Relaxed structures: Ni7Sn

In Ni7Sn, one Ni atom in 28 (next to 12 Ni) was replaced by Mn, Co or Pt. All runs used one cell of 32 atoms, in which the atoms and the lattice relaxed.

Mn substituting for Ni (next to 12 Ni) in Ni7Sn (Fm-3m), 1 in 28, spin-polarized, relaxed in PBEsol:
{"group": "Pm-3m", "cell": {"a": 7.165}, "sites": [["Mn", "1a", 0, 0, 0], ["Ni", "3c", 0, 0.5, 0.5], ["Ni", "12i", 0, 0.2509, 0.2509], ["Ni", "12j", 0.2502, 0.2502, 0.5], ["Sn", "1b", 0.5, 0.5, 0.5], ["Sn", "3d", 0, 0, 0.5]]}

Mn substituting for Ni (next to 12 Ni) in Ni7Sn (Fm-3m), 1 in 28, spin-polarized, relaxed in r2SCAN (doubtful):
{"group": "Pm-3m", "cell": {"a": 7.211}, "sites": [["Mn", "1a", 0, 0, 0], ["Ni", "3c", 0, 0.5, 0.5], ["Ni", "12i", 0, 0.253, 0.253], ["Ni", "12j", 0.2503, 0.2503, 0.5], ["Sn", "1b", 0.5, 0.5, 0.5], ["Sn", "3d", 0, 0, 0.5]]}

Co substituting for Ni (next to 12 Ni) in Ni7Sn (Fm-3m), 1 in 28, spin-polarized, relaxed in PBEsol:
{"group": "Pm-3m", "cell": {"a": 7.158}, "sites": [["Co", "1a", 0, 0, 0], ["Ni", "3c", 0, 0.5, 0.5], ["Ni", "12i", 0, 0.249, 0.249], ["Ni", "12j", 0.2499, 0.2499, 0.5], ["Sn", "1b", 0.5, 0.5, 0.5], ["Sn", "3d", 0, 0, 0.5]]}

Co substituting for Ni (next to 12 Ni) in Ni7Sn (Fm-3m), 1 in 28, spin-polarized, relaxed in r2SCAN (doubtful):
{"group": "Pm-3m", "cell": {"a": 7.194}, "sites": [["Co", "1a", 0, 0, 0], ["Ni", "3c", 0, 0.5, 0.5], ["Ni", "12i", 0, 0.2494, 0.2494], ["Ni", "12j", 0.25, 0.25, 0.5], ["Sn", "1b", 0.5, 0.5, 0.5], ["Sn", "3d", 0, 0, 0.5]]}

Pt substituting for Ni (next to 12 Ni) in Ni7Sn (Fm-3m), 1 in 28, spin-polarized, relaxed in PBEsol:
{"group": "Pm-3m", "cell": {"a": 7.184}, "sites": [["Ni", "3c", 0, 0.5, 0.5], ["Ni", "12i", 0, 0.2541, 0.2541], ["Ni", "12j", 0.2507, 0.2507, 0.5], ["Pt", "1a", 0, 0, 0], ["Sn", "1b", 0.5, 0.5, 0.5], ["Sn", "3d", 0, 0, 0.5]]}

Pt substituting for Ni (next to 12 Ni) in Ni7Sn (Fm-3m), 1 in 28, spin-polarized, relaxed in r2SCAN (doubtful):
{"group": "Pm-3m", "cell": {"a": 7.224}, "sites": [["Ni", "3c", 0, 0.5, 0.5], ["Ni", "12i", 0, 0.2543, 0.2543], ["Ni", "12j", 0.2505, 0.2505, 0.5], ["Pt", "1a", 0, 0, 0], ["Sn", "1b", 0.5, 0.5, 0.5], ["Sn", "3d", 0, 0, 0.5]]}
